Relaxed structures: Pb2InTaO6

In Pb2InTaO6, every Pb atom was replaced by Ca, Ge or Sn. Each began in the structure of Pb2InTaO6, and the atoms and the lattice relaxed within its symmetry.

Sn2InTaO6 (P4/mmm), held on the lattice of Pb2InTaO6, relaxed in PBE:
{"group": "P4/mmm", "cell": {"a": 4.122, "c": 8.375}, "sites": [["In", "1c", 0.5, 0.5, 0], ["O", "2e", 0, 0.5, 0.5], ["O", "2f", 0, 0.5, 0], ["O", "2h", 0.5, 0.5, 0.265], ["Sn", "2g", 0, 0, 0.2185], ["Ta", "1d", 0.5, 0.5, 0.5]]}
